Relaxed structures: TiMoNi2Al4

One point defect at a time was put into TiMoNi2Al4: Al vacancy (next to 6 Al, 2 Mo, 2 Ni and 2 Ti); Mo-on-Ti antisite; Ni vacancy (next to 6 Al, 4 Ni and 2 Ti). The perfect cell has 32 atoms. Its lattice was held, and the atoms relaxed.

A neutral Al vacancy (next to 6 Al, 2 Mo, 2 Ni and 2 Ti) in TiMoNi2Al4 (Pmm2), 32-atom cell, relaxed in r2SCAN:
{"group": "Fmm2", "cell": {"a": 8.689, "b": 11.216, "c": 18.121}, "sites": [["Al", "4a", 0, 0, 0.0013], ["Al", "4a", 0, 0, 0.5024], ["Al", "4a", 0, 0, 0.7722], ["Al", "8b", 0.25, 0.25, 0.1003], ["Al", "8c", 0, 0.2477, 0.2711], ["Al", "8c", 0, 0.2483, 0.0024], ["Al", "8d", 0.2493, 0, 0.101], ["Al", "16e", 0.2417, 0.1197, 0.234], ["Mo", "8c", 0, 0.1256, 0.6404], ["Mo", "8c", 0, 0.1294, 0.1365], ["Ni", "8c", 0, 0.1224, 0.8887], ["Ni", "8c", 0, 0.1312, 0.3926], ["Ni", "16e", 0.2485, 0.1241, 0.9885], ["Ti", "8b", 0.25, 0.25, 0.375], ["Ti", "8d", 0.2379, 0, 0.3732]]}

A neutral Al vacancy (next to 6 Al, 2 Mo, 2 Ni and 2 Ti) in TiMoNi2Al4 (Pmm2), 32-atom cell, relaxed in PBEsol:
{"group": "Fmm2", "cell": {"a": 8.689, "b": 11.153, "c": 18.093}, "sites": [["Al", "4a", 0, 0, 0.0015], ["Al", "4a", 0, 0, 0.5021], ["Al", "4a", 0, 0, 0.7724], ["Al", "8b", 0.25, 0.25, 0.1004], ["Al", "8c", 0, 0.2479, 0.2712], ["Al", "8c", 0, 0.2483, 0.0027], ["Al", "8d", 0.2499, 0, 0.1004], ["Al", "16e", 0.2404, 0.1195, 0.2345], ["Mo", "8c", 0, 0.1249, 0.6409], ["Mo", "8c", 0, 0.1271, 0.137], ["Ni", "8c", 0, 0.1224, 0.8887], ["Ni", "8c", 0, 0.1312, 0.3921], ["Ni", "16e", 0.2489, 0.1242, 0.988], ["Ti", "8b", 0.25, 0.25, 0.3744], ["Ti", "8d", 0.238, 0, 0.3732]]}

A neutral Mo-on-Ti antisite in TiMoNi2Al4 (Pmm2), 32-atom cell, relaxed in r2SCAN:
{"group": "Fmm2", "cell": {"a": 8.689, "b": 11.216, "c": 18.121}, "sites": [["Al", "4a", 0, 0, 0.3526], ["Al", "4a", 0, 0, 0.8478], ["Al", "8b", 0.25, 0.25, 0.0212], ["Al", "8b", 0.25, 0.25, 0.2522], ["Al", "8c", 0, 0.1229, 0.9824], ["Al", "8c", 0, 0.1249, 0.487], ["Al", "8c", 0, 0.2489, 0.3503], ["Al", "8d", 0.2471, 0, 0.0232], ["Al", "8d", 0.2491, 0, 0.2504], ["Mo", "4a", 0, 0, 0.1153], ["Mo", "16e", 0.25, 0.1252, 0.89], ["Ni", "8c", 0, 0.1206, 0.2413], ["Ni", "8c", 0, 0.1295, 0.7378], ["Ni", "16e", 0.2353, 0.1274, 0.6392], ["Ti", "4a", 0, 0, 0.6272], ["Ti", "8c", 0, 0.231, 0.1245]]}

A neutral Mo-on-Ti antisite in TiMoNi2Al4 (Pmm2), 32-atom cell, relaxed in PBEsol:
{"group": "Fmm2", "cell": {"a": 8.689, "b": 11.153, "c": 18.093}, "sites": [["Al", "4a", 0, 0, 0.3523], ["Al", "4a", 0, 0, 0.8476], ["Al", "8b", 0.25, 0.25, 0.0215], ["Al", "8b", 0.25, 0.25, 0.2524], ["Al", "8c", 0, 0.1231, 0.9826], ["Al", "8c", 0, 0.1249, 0.4871], ["Al", "8c", 0, 0.2491, 0.35], ["Al", "8d", 0.2472, 0, 0.0234], ["Al", "8d", 0.2493, 0, 0.2507], ["Mo", "4a", 0, 0, 0.1155], ["Mo", "16e", 0.25, 0.1251, 0.3906], ["Ni", "8c", 0, 0.1204, 0.2405], ["Ni", "8c", 0, 0.1296, 0.7367], ["Ni", "16e", 0.2361, 0.1272, 0.6392], ["Ti", "4a", 0, 0, 0.6269], ["Ti", "8c", 0, 0.2312, 0.1244]]}

A neutral Ni vacancy (next to 6 Al, 4 Ni and 2 Ti) in TiMoNi2Al4 (Pmm2), 32-atom cell, relaxed in r2SCAN:
{"group": "Fmm2", "cell": {"a": 8.689, "b": 11.216, "c": 18.121}, "sites": [["Al", "4a", 0, 0, 0.3599], ["Al", "4a", 0, 0, 0.8608], ["Al", "8c", 0, 0.1222, 0.2204], ["Al", "8c", 0, 0.1239, 0.7255], ["Al", "8c", 0, 0.2486, 0.3583], ["Al", "16e", 0.2497, 0.1257, 0.8969], ["Al", "16e", 0.2498, 0.124, 0.6263], ["Mo", "8b", 0.25, 0.25, 0.2653], ["Mo", "8d", 0.2491, 0, 0.2653], ["Ni", "4a", 0, 0, 0.613], ["Ni", "8b", 0.25, 0.25, 0.0144], ["Ni", "8c", 0, 0.2446, 0.6146], ["Ni", "8d", 0.2443, 0, 0.5113], ["Ti", "8c", 0, 0.1209, 0.0053], ["Ti", "8c", 0, 0.1279, 0.4998]]}

A neutral Ni vacancy (next to 6 Al, 4 Ni and 2 Ti) in TiMoNi2Al4 (Pmm2), 32-atom cell, relaxed in PBEsol:
{"group": "Fmm2", "cell": {"a": 8.689, "b": 11.153, "c": 18.093}, "sites": [["Al", "4a", 0, 0, 0.3604], ["Al", "4a", 0, 0, 0.8605], ["Al", "8c", 0, 0.1222, 0.2202], ["Al", "8c", 0, 0.1239, 0.725], ["Al", "8c", 0, 0.2486, 0.3581], ["Al", "16e", 0.2496, 0.1257, 0.8971], ["Al", "16e", 0.2497, 0.1238, 0.1264], ["Mo", "8b", 0.25, 0.25, 0.2657], ["Mo", "8d", 0.249, 0, 0.2657], ["Ni", "4a", 0, 0, 0.6118], ["Ni", "8b", 0.25, 0.25, 0.0148], ["Ni", "8c", 0, 0.2446, 0.6141], ["Ni", "8d", 0.2419, 0, 0.5116], ["Ti", "8c", 0, 0.119, 0.0056], ["Ti", "8c", 0, 0.1295, 0.4994]]}
